Crystal record: MgZr4In5 (P4/mmm)

The starting structure is a calculated one from the Alexandria database (agm006121662).

Method
Our DFT code relaxed the cell in r2SCAN, with our DFT code's soft PAW datasets, plane waves to 500 eV, Gaussian smearing of 0.1 eV. That geometry also served for the hybrid HSE06 (our DFT code). A copy was also relaxed with PBEsol (our DFT code) and the machine-learned potential PET-OMAD-S.

Computing times, on virtual CPUs of a shared AMD EPYC server
Method | k-points | One run
r2SCAN (our DFT code) | 11×11×2 | 57 s on 1 CPU
r2SCAN (VASP) | 11×11×2 | not given
PBEsol (our DFT code) | 11×11×2 | 33 s on 1 CPU
OFR2 (VASP) | 11×11×2 | not given
LAK (VASP) | 11×11×2 | not given
HSE06 (our DFT code) | 10×10×2 | 43 s on 8 CPUs
HSEsol (our DFT code) | 10×10×2 | 84 s on 8 CPUs
PET-OMAD-S | n/a | under 1 s on 1 CPU
One run is the wall time to compute the 10-atom cell from scratch, at fixed geometry with those k-points, plus any analysis of its bands, orbitals and charges, which differs between methods.

HSE06 tends to make a metal's bands too wide and its moments too large, so a GGA is often nearer to measurement. The density of states is a broadened average over interpolated bands, and can be 20% or more from the value at the Fermi level itself. The k-mesh alone can make changes of about 3% in the density of states, so its trend here is hardly resolved.

Structure
The crystal is tetragonal (P4/mmm). Its primitive cell in fractional coordinates:
a, b, c = 3.154, 3.154, 22.153 Å; α, β, γ = 90°, 90°, 90°
Mg 0 0 0
Zr 0 0 0.2013
Zr 0 0 0.7987
Zr 0 0 0.399
Zr 0 0 0.601
In 0.5 0.5 0.5
In 0.5 0.5 0.1007
In 0.5 0.5 0.8993
In 0.5 0.5 0.3004
In 0.5 0.5 0.6996

Stability
At 0 K, PBEsol finds it unstable against strain.

Properties
Formation energy (eV/atom): r2SCAN gives −0.366, PBEsol gives −0.323, PET-OMAD-S gives −0.326
Volume per atom (Å³): r2SCAN gives 22.03, PBEsol gives 21.41, PET-OMAD-S gives 21.34
Density of states at E_F (states/eV per atom): r2SCAN gives 0.52, HSE06 gives 0.44, PBEsol gives 0.58
Highest phonon at Γ (cm⁻¹): PBEsol gives 200, PET-OMAD-S gives 227

It has no band gap in r2SCAN, and the states at the Fermi level are mainly Zr d. It has none in HSE06 or HSEsol either.